Relaxed structures: BeP2

In BeP2, one Be atom in 8 (site 2 of 2) was replaced by B, Cu or Ga. All runs used one cell of 24 atoms, in which the atoms and the lattice relaxed.

B substituting for Be (site 2 of 2) in BeP2 (C2/c), 1 in 8, relaxed in r2SCAN (VASP):
24
Lattice="5.0393 -5.0215 -0.0033 4.9717 4.9539 0.0068 -2.4971 0.0245 7.387" pbc="T T T"
P 5.692 -1.856 0.528
Be 3.124 0.591 0.523
P 8.107 0.533 0.576
Be 5.601 3.091 0.571
P 4.397 -0.576 1.809
P 6.793 1.812 1.828
P 1.953 1.87 1.8
P 4.34 4.273 1.89
P 3.169 -1.918 3.049
P 0.626 0.692 3.088
Be 5.638 0.571 3.153
Be 3.06 3.072 3.199
Be 1.913 -0.628 4.222
Be 4.4 -3.111 4.275
P 6.849 -0.678 4.344
P 4.362 1.802 4.318
P 3.168 -4.343 5.529
P 0.691 -1.864 5.51
P 3.213 0.464 5.638
P 5.499 -1.814 5.652
Be 1.906 -3.127 6.778
P -0.625 -0.629 6.766
P 1.874 1.875 6.785
B 4.415 -0.622 6.855

B substituting for Be (site 2 of 2) in BeP2 (C2/c), 1 in 8, relaxed in PBEsol (VASP):
24
Lattice="4.9807 -4.9698 0.0001 4.949 4.9382 0.0155 -2.4679 0.0193 7.389" pbc="T T T"
P 5.627 -1.829 0.519
Be 3.096 0.59 0.543
P 8.032 0.552 0.565
Be 5.585 3.105 0.594
P 4.364 -0.543 1.823
P 6.737 1.823 1.844
P 1.956 1.87 1.808
P 4.314 4.248 1.892
P 3.148 -1.89 3.072
P 0.626 0.686 3.092
Be 5.595 0.585 3.16
Be 3.049 3.066 3.194
Be 1.897 -0.608 4.218
Be 4.369 -3.078 4.283
P 6.804 -0.644 4.344
P 4.335 1.817 4.309
P 3.134 -4.283 5.535
P 0.703 -1.845 5.51
P 5.465 -1.805 5.645
P 3.172 0.483 5.624
Be 1.879 -3.097 6.785
P -0.604 -0.617 6.778
B 4.373 -0.603 6.863
P 1.887 1.873 6.854

Cu substituting for Be (site 2 of 2) in BeP2 (C2/c), 1 in 8, relaxed in r2SCAN (VASP):
24
Lattice="5.0231 -5.0265 -0.001 4.9802 4.9837 -0.0058 -2.5031 0.0072 7.6442" pbc="T T T"
Be 3.119 0.598 0.551
Be 5.633 3.113 0.568
P 5.59 -1.932 0.687
P 8.146 0.635 0.695
P 4.36 -0.613 1.934
P 1.899 1.851 1.902
P 6.834 1.865 1.941
P 4.373 4.327 1.891
P 3.137 -1.891 3.249
P 0.618 0.615 3.191
Be 3.108 3.137 3.206
Be 5.638 0.584 3.262
Be 4.415 -3.173 4.4
Be 1.855 -0.612 4.397
P 4.347 1.881 4.425
P 6.903 -0.681 4.453
P 3.151 -4.36 5.733
P 0.667 -1.875 5.716
P 5.613 -1.928 5.703
P 3.102 0.593 5.683
Be 1.862 -3.153 7.024
P -0.63 -0.641 6.994
P 1.889 1.875 6.99
Cu 4.374 -0.642 7.054

Cu substituting for Be (site 2 of 2) in BeP2 (C2/c), 1 in 8, relaxed in PBEsol (VASP):
24
Lattice="5.0009 -5.0048 -0.0014 4.9543 4.9582 -0.0062 -2.4917 0.0081 7.6111" pbc="T T T"
Be 3.106 0.594 0.553
Be 5.606 3.094 0.569
P 5.562 -1.926 0.676
P 8.106 0.631 0.682
P 4.338 -0.599 1.927
P 1.903 1.84 1.894
P 6.787 1.855 1.934
P 4.351 4.291 1.878
P 0.616 0.609 3.188
Be 5.611 0.579 3.246
Be 3.093 3.122 3.186
P 3.12 -1.882 3.25
Be 4.394 -3.163 4.38
P 6.87 -0.68 4.421
Be 1.843 -0.611 4.381
P 4.326 1.872 4.391
P 3.138 -4.328 5.708
P 0.676 -1.865 5.693
P 5.575 -1.923 5.675
P 3.085 0.579 5.655
Be 1.854 -3.138 6.992
P -0.627 -0.637 6.975
Cu 4.351 -0.64 7.019
P 1.878 1.865 6.97

Ga substituting for Be (site 2 of 2) in BeP2 (C2/c), 1 in 8, relaxed in r2SCAN (VASP):
24
Lattice="5.0576 -5.049 0.0104 5.061 5.0523 0.0108 -2.5108 -0.0006 7.5746" pbc="T T T"
Be 3.151 0.604 0.558
Be 5.727 3.175 0.587
P 5.592 -1.978 0.705
P 8.299 0.729 0.74
P 4.404 -0.571 1.934
P 1.963 1.868 1.905
P 4.457 4.368 1.908
P 6.901 1.925 1.958
P 3.185 -1.893 3.227
P 0.64 0.623 3.163
Be 5.703 0.613 3.25
Be 3.162 3.177 3.194
Be 1.873 -0.629 4.345
Be 4.443 -3.195 4.358
P 6.996 -0.628 4.414
P 4.432 1.934 4.371
P 5.732 -1.964 5.624
P 3.102 0.663 5.598
P 3.179 -4.385 5.695
P 0.689 -1.891 5.674
P -0.616 -0.645 6.942
Be 1.892 -3.164 6.973
Ga 4.443 -0.608 7.025
P 1.943 1.906 7.003

Ga substituting for Be (site 2 of 2) in BeP2 (C2/c), 1 in 8, relaxed in PBEsol (VASP):
24
Lattice="5.0356 -5.0273 0.0106 5.0378 5.0295 0.0097 -2.5002 -0.0012 7.5368" pbc="T T T"
Be 3.138 0.601 0.555
Be 5.702 3.158 0.585
P 5.562 -1.976 0.697
P 8.267 0.733 0.734
P 4.382 -0.556 1.926
P 1.967 1.858 1.895
P 4.438 4.333 1.896
P 6.855 1.918 1.953
P 3.169 -1.883 3.224
P 0.638 0.617 3.156
Be 5.677 0.608 3.232
Be 3.146 3.162 3.171
Be 4.423 -3.183 4.337
Be 1.863 -0.627 4.328
P 4.413 1.926 4.333
P 6.966 -0.625 4.379
P 5.699 -1.964 5.59
P 0.696 -1.883 5.644
P 3.083 0.652 5.563
P 3.166 -4.354 5.667
Be 1.883 -3.151 6.932
P -0.613 -0.643 6.918
Ga 4.425 -0.606 6.992
P 1.933 1.896 6.98
